Relaxed structures: BeSO4

Hydrostatic pressure was applied to BeSO4. The atoms and the lattice relaxed at each pressure.

BeSO4 (I-4), relaxed in PBE (VASP):
{"group": "I-4", "cell": {"a": 4.603, "c": 6.971}, "sites": [["Be", "2d", 0, 0.5, 0.75], ["O", "8g", 0.1264, 0.2339, 0.8802], ["S", "2a", 0, 0, 0]]}

BeSO4 (I-4), at 2 GPa, relaxed in PBE (VASP):
{"group": "I-4", "cell": {"a": 4.476, "c": 6.947}, "sites": [["Be", "2d", 0, 0.5, 0.75], ["O", "8g", 0.1416, 0.234, 0.8801], ["S", "2a", 0, 0, 0]]}

BeSO4 (I-4), at 4 GPa, relaxed in PBE (VASP):
{"group": "I-4", "cell": {"a": 4.369, "c": 6.941}, "sites": [["Be", "2d", 0, 0.5, 0.75], ["O", "8g", 0.1538, 0.2341, 0.8801], ["S", "2a", 0, 0, 0]]}

BeSO4 (I-4), at 6 GPa, relaxed in PBE (VASP):
{"group": "I-4", "cell": {"a": 4.276, "c": 6.945}, "sites": [["Be", "2d", 0, 0.5, 0.75], ["O", "8g", 0.1637, 0.2343, 0.8802], ["S", "2a", 0, 0, 0]]}

BeSO4 (I-4), at 8 GPa, relaxed in PBE (VASP):
{"group": "I-4", "cell": {"a": 4.195, "c": 6.956}, "sites": [["Be", "2d", 0, 0.5, 0.75], ["O", "8g", 0.1722, 0.2345, 0.8802], ["S", "2a", 0, 0, 0]]}
